Crystal record: Ni5AsTe2 (I4/mmm)

The starting structure is a calculated one from the Alexandria database (agm005980075).

We optimised the atoms and lattice with plane-wave r2SCAN+D3(BJ) in our DFT code, keeping the symmetry. We then ran the hybrid HSE06+D3(BJ) (our DFT code) on the result. For comparison we relaxed it with rVV10 (our DFT code).

Computing times, on virtual CPUs of a shared AMD EPYC server
Method | k-points | One run
r2SCAN+D3(BJ) (our DFT code) | 9×9×9 | 86 s on 1 CPU
r2SCAN+D3(BJ) (VASP) | 9×9×9 | not given
rVV10 (our DFT code) | 9×9×9 | 61 s on 1 CPU
rMS-RPBEl (VASP) | 9×9×9 | not given
r2SCAN+rVV10 (our DFT code) | 9×9×9 | 68 s on 1 CPU
HSE06+D3(BJ) (our DFT code) | 9×9×9 | 61 s on 16 CPUs
PBEsol+DMFT (w2dynamics) | 10×10×10 | not given
One run is the wall time to compute the 8-atom cell from scratch, at fixed geometry with those k-points, plus any analysis of its bands, orbitals and charges, which differs between methods. DMFT's k-points and times are for primitive cells, which can have fewer atoms, and one run covers its bands and all the iterations of its loop.

The properties listed below are for a state with no moment on Ni. HSE06+D3(BJ) tends to make a metal's bands too wide and its moments too large, so a GGA is often nearer to measurement. The density of states is a broadened average over interpolated bands, and can be 20% or more from the value at the Fermi level itself. The k-mesh alone can make changes of about 3% in the density of states, so its trend here is hardly resolved.

The crystal is tetragonal (I4/mmm). Its primitive cell in JSON:
{"lattice_angstrom": [[0.0, -3.7099, 0.0], [-3.7099, 0.0, 0.0], [1.8549, -1.8549, -9.2668]], "species": ["Ni", "Ni", "Ni", "Ni", "Ni", "As", "Te", "Te"], "fractional": [[0.0, 0.0, 0.0], [0.5866, 0.9134, 0.8267], [0.4134, 0.0866, 0.1733], [0.0866, 0.4134, 0.8267], [0.9134, 0.5866, 0.1733], [0.5, 0.5, 0.0], [0.1759, 0.8241, 0.6482], [0.8241, 0.1759, 0.3518]]}

At 0 K, rVV10 finds no imaginary vibration at the zone centre.

Property | Method and value
Formation energy (eV/atom) | r2SCAN+D3(BJ) gives −0.197, rVV10 gives −0.125
Volume per atom (Å³) | r2SCAN+D3(BJ) gives 15.94, rVV10 gives 17.01
Bulk modulus (GPa) | rVV10 gives 45
Density of states at E_F (states/eV per atom) | r2SCAN+D3(BJ) gives 0.67, HSE06+D3(BJ) gives 0.39, rVV10 gives 0.81

It has no band gap in r2SCAN+D3(BJ), and the states at the Fermi level are mainly Ni d. It has none in HSE06+D3(BJ) either. Dynamical mean-field theory (PBEsol+DMFT in w2dynamics; U = 8.5 eV and J = 0.93 eV on Ni d; a static U of 2 eV on As p and 2 eV on Te p) describes the paramagnet at 600 K. Such results depend on U and J, and some true Mott insulators stay metals. The paramagnet is a Fermi liquid. It has a mass enhancement of 1.4 and no large unscreened d moment.